Computed properties of Ag2PdCoF6 (P-1)

The starting structure is a calculated one from the Alexandria database (agm004956907).

Method
The geometry is from PBEsol (our DFT code, 420 eV cutoff) under symmetry constraints. Single-point runs followed with the hybrid HSE06 (VASP) and local-orbital PBEsol+U (SIESTA; U = 4 eV on Co 3d).

Computing times, on virtual CPUs of a shared AMD EPYC server
Method | k-points | One run
PBEsol (our DFT code) | 6×6×5 | 98 s on 1 CPU
PBEsol+U (SIESTA) | 6×6×5 | not given
r2SCAN (our DFT code) | 6×6×5 | 78 s on 2 CPUs
HSEsol (our DFT code) | 3×3×3 | 2.1 min on 1 CPU
HSE06 (VASP) | 3×3×3 | not given
PBEsol+DMFT (w2dynamics) | 8×8×8 | not given
One run is the wall time to compute the 10-atom cell from scratch, at fixed geometry with those k-points, plus any analysis of its bands, orbitals and charges, which differs between methods. DMFT's k-points and times are for primitive cells, which can have fewer atoms, and one run covers its bands and all the iterations of its loop.

Bulk Ag2PdCoF6 was computed with parallel spins. At its relaxed geometry under PBEsol, the lower of two antiparallel starts ends within 15 meV per magnetic atom, so the true order is left open.

Structure
The crystal is triclinic (P-1). Its primitive cell in fractional coordinates:
a, b, c = 4.911, 5.326, 5.629 Å; α, β, γ = 65.35°, 75.18°, 89.15°
F 0.1274 0.6118 0.1709
F 0.8726 0.3882 0.8291
F 0.242 0.0806 0.6454
F 0.758 0.9194 0.3546
F 0.2958 0.1334 0.1025
F 0.7042 0.8666 0.8975
Co 0 0 0
Pd 0.5 0.5 0
Ag 0.3049 0.6916 0.5265
Ag 0.6951 0.3084 0.4735

Stability
At 0 K, PBEsol finds no imaginary vibration at the zone centre.

Properties
Property | PBEsol | HSE06 | PBEsol+U
Band gap (eV) | 0.06 | 1.82 | 0.49
Formation energy (eV/atom) | −1.198 | n/a | n/a
Spin moment per atom (μB) | 0.30 | 0.30 | 0.30
Volume per atom (Å³) | 12.87 | n/a | n/a
Bulk modulus (GPa) | 67 | n/a | n/a

The PBEsol gap is so narrow that the bands may be crossed or inverted. r2SCAN in our DFT code disagrees on the formation energy, giving −1.568 eV/atom. The machine-learned potential CHGNet 0.3.0 has no result, as it relaxes the parent to another structure. Dynamical mean-field theory (PBEsol+DMFT in w2dynamics; U = 8.1 eV and J = 0.88 eV on Co d; U = 5.2 eV and J = 0.7 eV on Pd d; a static U of 12 eV on F p) describes the paramagnet at 600 K. Such results depend on U and J, and a gap is typically 0.6 eV off. The paramagnet is an insulator, whose states are 13% Co and Pd d just below the gap and 59% just above. It has a gap of about 1.1 eV and unscreened d moments of up to 2.9 μB.